Relaxed structures: InAl2Sb3

In InAl2Sb3 at 1.5 GPa, every Al atom was replaced by B, Ga or Au. Each began in the structure of InAl2Sb3, and the atoms and the lattice relaxed at 1.5 GPa within its symmetry.

InAl2Sb3 (P3m1), at 1.5 GPa, relaxed in r2SCAN (VASP):
{"group": "P3m1", "cell": {"a": 4.416, "c": 10.836}, "sites": [["Al", "1b", "1/3", "2/3", 0.6622], ["Al", "1c", "2/3", "1/3", 0.3389], ["In", "1a", 0, 0, 0.998], ["Sb", "1a", 0, 0, 0.7392], ["Sb", "1b", "1/3", "2/3", 0.4166], ["Sb", "1c", "2/3", "1/3", 0.0951]]}

InB2Sb3 (P3m1), at 1.5 GPa, relaxed in r2SCAN (VASP):
{"group": "P3m1", "cell": {"a": 3.578, "c": 12.172}, "sites": [["B", "1b", "1/3", "2/3", 0.6227], ["B", "1c", "2/3", "1/3", 0.3701], ["In", "1a", 0, 0, 0.9423], ["Sb", "1a", 0, 0, 0.6922], ["Sb", "1b", "1/3", "2/3", 0.4374], ["Sb", "1c", "2/3", "1/3", 0.1855]]}

InB2Sb3 (P3m1), at 1.5 GPa, relaxed in PBEsol (VASP):
{"group": "P3m1", "cell": {"a": 3.558, "c": 11.972}, "sites": [["B", "1b", "1/3", "2/3", 0.6239], ["B", "1c", "2/3", "1/3", 0.3677], ["In", "1a", 0, 0, 0.9473], ["Sb", "1a", 0, 0, 0.6947], ["Sb", "1b", "1/3", "2/3", 0.4362], ["Sb", "1c", "2/3", "1/3", 0.1802]]}

InGa2Sb3 (P3m1), at 1.5 GPa, relaxed in r2SCAN (VASP):
{"group": "P3m1", "cell": {"a": 4.393, "c": 10.808}, "sites": [["Ga", "1b", "1/3", "2/3", 0.6608], ["Ga", "1c", "2/3", "1/3", 0.3395], ["In", "1a", 0, 0, 0.9979], ["Sb", "1a", 0, 0, 0.7386], ["Sb", "1b", "1/3", "2/3", 0.4168], ["Sb", "1c", "2/3", "1/3", 0.0964]]}

InAu2Sb3 (P3m1), at 1.5 GPa, relaxed in r2SCAN (VASP):
{"group": "P3m1", "cell": {"a": 4.47, "c": 10.402}, "sites": [["Au", "1b", "1/3", "2/3", 0.6728], ["Au", "1c", "2/3", "1/3", 0.35], ["In", "1a", 0, 0, 0.9937], ["Sb", "1a", 0, 0, 0.7228], ["Sb", "1b", "1/3", "2/3", 0.4152], ["Sb", "1c", "2/3", "1/3", 0.0955]]}

InAu2Sb3 (P3m1), at 1.5 GPa, relaxed in PBEsol (VASP):
{"group": "P3m1", "cell": {"a": 4.455, "c": 10.279}, "sites": [["Au", "1b", "1/3", "2/3", 0.6738], ["Au", "1c", "2/3", "1/3", 0.352], ["In", "1a", 0, 0, 0.993], ["Sb", "1a", 0, 0, 0.7204], ["Sb", "1b", "1/3", "2/3", 0.4147], ["Sb", "1c", "2/3", "1/3", 0.0961]]}
